Relaxed structures: HfNiAl5

In HfNiAl5, a fraction x of the Hf atoms was replaced by Sc. Every composition used one cell of 14 atoms with 2 of these sites, and the atoms and the lattice relaxed.

HfNiAl5 (P4/mmm), relaxed in PBEsol (VASP):
{"group": "P4/mmm", "cell": {"a": 4.09, "c": 6.631}, "sites": [["Al", "1c", 0.5, 0.5, 0], ["Al", "4i", 0, 0.5, 0.3011], ["Hf", "1a", 0, 0, 0], ["Ni", "1b", 0, 0, 0.5]]}

HfScNi2Al10 (I4/mmm), relaxed in PBEsol (VASP):
{"group": "I4/mmm", "cell": {"a": 5.794, "c": 13.244}, "sites": [["Al", "4c", 0, 0.5, 0], ["Al", "16m", 0.2492, 0.2492, 0.1504], ["Hf", "2b", 0, 0, 0.5], ["Ni", "4e", 0, 0, 0.2508], ["Sc", "2a", 0, 0, 0]]}

ScNiAl5 (P4/mmm), relaxed in r2SCAN (VASP):
{"group": "P4/mmm", "cell": {"a": 4.115, "c": 6.63}, "sites": [["Al", "1c", 0.5, 0.5, 0], ["Al", "4i", 0, 0.5, 0.3013], ["Ni", "1b", 0, 0, 0.5], ["Sc", "1a", 0, 0, 0]]}

ScNiAl5 (P4/mmm), relaxed in PBEsol (VASP):
{"group": "P4/mmm", "cell": {"a": 4.105, "c": 6.622}, "sites": [["Al", "1c", 0.5, 0.5, 0], ["Al", "4i", 0, 0.5, 0.3007], ["Ni", "1b", 0, 0, 0.5], ["Sc", "1a", 0, 0, 0]]}
